Computed properties of AuInO3 (C2/c)

This crystal was built from AuGaO3 (Cc; itself made from Au2O3 by substitution) by replacing Ga by In.

How was it computed?
The geometry is from PBE (VASP, 520 eV cutoff) under symmetry constraints. Single-point runs followed with r2SCAN (VASP). Values from the machine-learned potential SevenNet-0 follow a separate relaxation.

Computing times, on virtual CPUs of a shared server
Method | k-points | One run
PBE (VASP) | 7×7×5 | 3.6 min on 2 CPUs
r2SCAN (VASP) | 7×7×5 | 4.6 min on 6 CPUs
SevenNet-0 | n/a | under 1 s on 1 CPU
One run is the wall time to compute the 10-atom cell from scratch, at fixed geometry with those k-points, plus any analysis of its bands, orbitals and charges, which differs between methods.

In PBE, the conduction edge lies off the points of symmetry and was only roughly located, which at times puts the electron mass 10% or more off.

What does the calculation predict?
Property | Method and value
Band gap (eV) | PBE gives 1.12, r2SCAN gives 1.38
Formation energy (eV/atom) | PBE gives −0.787, SevenNet-0 gives −0.823
Volume per atom (Å³) | PBE gives 14.28, SevenNet-0 gives 14.22
Bulk modulus (GPa) | SevenNet-0 gives 68
Harmonic-mean electron mass (m_e) | PBE gives 1.026

In PBE the gap is indirect; the valence edge is mainly O p and Au d; the conduction edge is mainly Au d and O p.

What is known of its stability?
At 0 K, SevenNet-0 finds no imaginary vibration in a supercell of 80 atoms.

Where are the atoms?
The crystal is monoclinic (C2/c). Its primitive cell in fractional coordinates:
a, b, c = 5.834, 5.834, 6.704 Å; α, β, γ = 96.3°, 96.3°, 138.81°
O 0.2426 0.4751 0.0437
O 0.4751 0.2426 0.5437
O 0.1072 0.82 0.85
O 0.6846 0.4521 0.1563
O 0.4521 0.6846 0.6563
O 0.82 0.1072 0.35
In 0.4944 0.4327 0.85
In 0.4327 0.4944 0.35
Au 0.4636 0.9636 0.1
Au 0.9636 0.4636 0.6

In has 6 O at 2.17 to 2.39 Å; Au has 4 O at 2.01 to 2.03 Å.